Relaxed structures: MgZn5S3Se3

In MgZn5S3Se3, one S atom in 6 (site 1 of 3) was replaced by P or As. All runs used one cell of 24 atoms, in which the atoms and the lattice relaxed.

MgZn5S3Se3 (Pm), relaxed in r2SCAN:
{"group": "Pm", "cell": {"a": 6.827, "b": 3.932, "c": 9.67, "beta": 90.1}, "sites": [["Mg", "1b", 0.1564, 0.5, 0.0769], ["S", "1b", 0.1682, 0.5, 0.8234], ["S", "1b", 0.5012, 0.5, 0.5031], ["S", "1b", 0.8242, 0.5, 0.1696], ["Se", "1a", 0.3405, 0, 0.1739], ["Se", "1a", 0.6694, 0, 0.8349], ["Se", "1a", 0.9987, 0, 0.4968], ["Zn", "1a", 0.0077, 0, 0.7484], ["Zn", "1a", 0.3436, 0, 0.4255], ["Zn", "1a", 0.673, 0, 0.089], ["Zn", "1b", 0.4955, 0.5, 0.7459], ["Zn", "1b", 0.8217, 0.5, 0.4127]]}

MgZn5S3Se3 (Pm), relaxed in PBEsol:
{"group": "Pm", "cell": {"a": 6.791, "b": 3.909, "c": 9.624, "beta": 90.11}, "sites": [["Mg", "1b", 0.1555, 0.5, 0.0762], ["S", "1b", 0.1687, 0.5, 0.8219], ["S", "1b", 0.5014, 0.5, 0.5034], ["S", "1b", 0.8228, 0.5, 0.1701], ["Se", "1a", 0.3411, 0, 0.1748], ["Se", "1a", 0.67, 0, 0.8352], ["Se", "1a", 0.9986, 0, 0.4965], ["Zn", "1a", 0.0078, 0, 0.7481], ["Zn", "1a", 0.3438, 0, 0.4263], ["Zn", "1a", 0.6731, 0, 0.089], ["Zn", "1b", 0.496, 0.5, 0.7459], ["Zn", "1b", 0.8212, 0.5, 0.4127]]}

MgZn5S3Se3 (Pm), relaxed in r2SCAN+D3(BJ)-ATM:
{"group": "Pm", "cell": {"a": 6.8, "b": 3.917, "c": 9.633, "beta": 90.11}, "sites": [["Mg", "1b", 0.1562, 0.5, 0.0768], ["S", "1b", 0.1683, 0.5, 0.8234], ["S", "1b", 0.5012, 0.5, 0.5031], ["S", "1b", 0.8242, 0.5, 0.1696], ["Se", "1a", 0.3403, 0, 0.1739], ["Se", "1a", 0.6695, 0, 0.8349], ["Se", "1a", 0.9987, 0, 0.4968], ["Zn", "1a", 0.0077, 0, 0.7484], ["Zn", "1a", 0.3436, 0, 0.4256], ["Zn", "1a", 0.6731, 0, 0.0889], ["Zn", "1b", 0.4956, 0.5, 0.746], ["Zn", "1b", 0.8216, 0.5, 0.4127]]}

P substituting for S (site 1 of 3) in MgZn5S3Se3 (Pm), 1 in 6, relaxed in r2SCAN:
24
Lattice="0 -7.8921 0 6.7533 -3.9461 -0.0232 -0.0435 -3.9461 9.7676" pbc="T T T"
Mg 1.062 -5.919 0.74
Mg 1.091 -1.973 0.67
Zn 4.606 -7.885 0.847
Zn 4.606 -3.954 0.847
S 5.562 -9.865 1.652
Se 2.303 -7.895 1.709
P 5.527 -5.919 1.677
Se 2.303 -3.943 1.709
Zn 5.541 -9.865 4.013
Zn 5.503 -5.919 3.971
Zn 2.291 -7.896 4.157
Zn 2.291 -3.942 4.157
Se 6.71 -11.844 4.855
S 3.36 -9.865 4.912
Se 6.71 -7.886 4.855
S 3.339 -5.919 4.915
Zn 3.308 -5.919 7.245
Zn 3.318 -9.865 7.27
Zn 0.007 -7.898 7.307
Zn 0.007 -3.94 7.307
S 1.092 -5.919 8.011
Se 4.465 -11.851 8.144
S 1.094 -9.865 8.051
Se 4.465 -7.879 8.144

P substituting for S (site 1 of 3) in MgZn5S3Se3 (Pm), 1 in 6, relaxed in PBEsol:
24
Lattice="0 -7.8381 0 6.7175 -3.9191 -0.0202 -0.0391 -3.9191 9.7282" pbc="T T T"
Mg 1.051 -5.879 0.73
Mg 1.071 -1.96 0.664
Zn 4.58 -7.832 0.842
Zn 4.58 -3.925 0.842
S 5.523 -9.798 1.654
Se 2.297 -7.842 1.714
P 5.49 -5.879 1.678
Se 2.297 -3.915 1.714
Zn 5.511 -9.798 3.998
Zn 5.477 -5.879 3.961
Zn 2.284 -7.842 4.147
Zn 2.284 -3.915 4.147
Se 6.676 -11.763 4.837
Se 6.676 -7.832 4.837
S 3.347 -9.798 4.898
S 3.327 -5.879 4.898
Zn 3.307 -9.798 7.24
Zn 3.295 -5.879 7.214
Zn 0.011 -7.844 7.275
Zn 0.011 -3.913 7.275
S 1.095 -9.798 8.005
S 1.092 -5.879 7.967
Se 4.447 -11.771 8.115
Se 4.447 -7.824 8.115

P substituting for S (site 1 of 3) in MgZn5S3Se3 (Pm), 1 in 6, relaxed in r2SCAN+D3(BJ)-ATM:
24
Lattice="0 -7.8629 0 6.7218 -3.9314 -0.0242 -0.0448 -3.9314 9.733" pbc="T T T"
Mg 1.056 -5.897 0.736
Mg 1.083 -1.966 0.664
Zn 4.584 -7.857 0.842
Zn 4.584 -3.937 0.842
S 5.536 -9.829 1.646
Se 2.289 -7.867 1.704
P 5.499 -5.897 1.668
Se 2.289 -3.927 1.704
Zn 5.515 -9.829 3.998
Zn 5.479 -5.897 3.955
Zn 2.281 -7.867 4.143
Zn 2.281 -3.927 4.143
Se 6.678 -11.801 4.837
Se 6.678 -7.857 4.837
S 3.344 -9.829 4.896
S 3.324 -5.897 4.896
Zn 3.303 -9.829 7.244
Zn 3.293 -5.897 7.218
Zn 0.006 -7.87 7.282
Zn 0.006 -3.925 7.282
S 1.088 -9.829 8.023
S 1.086 -5.897 7.982
Se 4.443 -11.808 8.116
Se 4.443 -7.849 8.116

As substituting for S (site 1 of 3) in MgZn5S3Se3 (Pm), 1 in 6, relaxed in r2SCAN:
24
Lattice="0 -7.9263 0 6.7598 -3.9632 -0.0265 -0.0482 -3.9632 9.8087" pbc="T T T"
Mg 1.159 -1.982 0.641
Mg 1.062 -5.945 0.738
Zn 4.586 -7.973 0.816
Zn 4.586 -3.917 0.816
S 5.573 -9.908 1.663
Se 2.301 -7.923 1.72
As 5.549 -5.945 1.687
Se 2.301 -3.966 1.72
Zn 5.543 -9.908 4.036
Zn 5.51 -5.945 4.065
Zn 2.29 -7.935 4.178
Zn 2.29 -3.954 4.178
Se 6.717 -11.886 4.888
S 3.357 -9.908 4.932
Se 6.717 -7.93 4.888
S 3.325 -5.945 4.931
Zn 3.312 -9.908 7.298
Zn 0.005 -7.931 7.345
Zn 3.302 -5.945 7.255
Zn 0.005 -3.958 7.345
S 1.092 -5.945 8.035
S 1.088 -9.908 8.087
Se 4.457 -11.908 8.158
Se 4.457 -7.907 8.158

As substituting for S (site 1 of 3) in MgZn5S3Se3 (Pm), 1 in 6, relaxed in PBEsol:
24
Lattice="0 -7.8783 0 6.7158 -3.9391 -0.0259 -0.0472 -3.9391 9.7713" pbc="T T T"
Mg 1.146 -1.97 0.633
Mg 1.052 -5.909 0.726
Zn 4.557 -7.928 0.808
Zn 4.557 -3.889 0.808
S 5.529 -9.848 1.665
Se 2.293 -7.874 1.726
As 5.503 -5.909 1.689
Se 2.293 -3.944 1.726
Zn 5.505 -9.848 4.019
Zn 5.476 -5.909 4.058
Zn 2.279 -7.888 4.168
Zn 2.279 -3.93 4.168
Se 6.673 -11.814 4.869
S 3.338 -9.848 4.918
Se 6.673 -7.882 4.869
S 3.305 -5.909 4.914
Zn 3.283 -5.909 7.224
Zn 3.295 -9.848 7.268
Zn 0.005 -7.882 7.314
Zn 0.005 -3.935 7.314
S 1.082 -9.848 8.041
S 1.085 -5.909 7.991
Se 4.429 -11.837 8.129
Se 4.429 -7.858 8.129

As substituting for S (site 1 of 3) in MgZn5S3Se3 (Pm), 1 in 6, relaxed in r2SCAN+D3(BJ)-ATM:
24
Lattice="0 -7.8949 0 6.729 -3.9474 -0.0271 -0.0489 -3.9474 9.7732" pbc="T T T"
Mg 1.152 -1.974 0.637
Mg 1.058 -5.921 0.735
Zn 4.565 -7.941 0.811
Zn 4.565 -3.901 0.811
S 5.548 -9.869 1.658
Se 2.289 -7.892 1.714
As 5.524 -5.921 1.681
Se 2.289 -3.95 1.714
Zn 5.518 -9.869 4.02
Zn 5.487 -5.921 4.051
Zn 2.28 -7.904 4.163
Zn 2.28 -3.938 4.163
Se 6.686 -11.839 4.87
S 3.342 -9.869 4.915
Se 6.686 -7.898 4.87
S 3.309 -5.921 4.912
Zn 3.287 -5.921 7.227
Zn 3.297 -9.869 7.27
Zn 0.004 -7.9 7.319
Zn 0.004 -3.942 7.319
S 1.085 -5.921 8.005
Se 4.435 -11.862 8.128
S 1.082 -9.869 8.058
Se 4.435 -7.876 8.128
